Tetragonal Ti3Pd2Zn from first principles

Ti3Pd2Zn was modelled from Zr3Pd2Zn (P4mm) by replacing Zr by Ti.

Our DFT code relaxed the cell in r2SCAN, with our DFT code's soft PAW datasets, plane waves to 500 eV, Gaussian smearing of 0.1 eV. That geometry also served for the hybrid HSE06 (our DFT code). A copy was also relaxed with PBEsol (our DFT code).

Computing times, on virtual CPUs of a shared Intel Xeon server
Method | k-points | One run
r2SCAN (our DFT code) | 11×11×4 | 74 s on 2 CPUs
PBEsol (our DFT code) | 11×11×4 | 1.8 min on 1 CPU
r2SCAN+D3(BJ) (our DFT code) | 11×11×4 | 1.9 min on 1 CPU
MGGAC (VASP) | 11×11×4 | not given
HSE06 (our DFT code) | 9×9×3 | 1.8 min on 6 CPUs
One run is the wall time to compute the 6-atom cell from scratch, at fixed geometry with those k-points, plus any analysis of its bands, orbitals and charges, which differs between methods.

r2SCAN tends to overstate a metal's moments. The plasma energy is the unscreened one, from the bands' slopes on the Fermi surface, which was sampled on a fine grid of its own, and not on the k-mesh. It is not the plasmon's energy, which is shifted by transitions between bands. Among metals that have been measured, Drude fits to optical data mostly come within 10% of such values for simple and noble metals. They are up to about 40% lower for transition metals and their compounds, and lower still for strongly correlated ones. The mean over directions is a root mean square. HSE06 tends to make a metal's bands too wide and its moments too large, so a GGA is often nearer to measurement. Bulk Ti3Pd2Zn was computed with parallel spins. At its relaxed geometry under PBEsol, one antiparallel start ends within 15 meV per magnetic atom, so the true order is left open. That test may not hold for r2SCAN, which finds much larger moments.

Property | r2SCAN | HSE06 | PBEsol
Formation energy (eV/atom) | −0.469 | n/a | −0.455
Spin moment per atom (μB) | 0.15 | 0.24 | 0.08
Volume per atom (Å³) | 15.50 | n/a | 15.11
Drude plasma energy (mean over directions), in eV | 3.42 | n/a | 2.99

It has no band gap in r2SCAN, and the states at the Fermi level are mainly Ti d. It has none in HSE06 either.

At 0 K, PBEsol finds no imaginary vibration at the zone centre.

Tetragonal, P4mm (No. 99), with a = 3.086 Å, c = 9.766 Å
Zn 1b (1/2, 1/2, 0.840)
Ti 1a (0, 0, 0.007), 1a (0, 0, 0.350), 1b (1/2, 1/2, 0.529)
Pd 1a (0, 0, 0.688), 1b (1/2, 1/2, 0.186)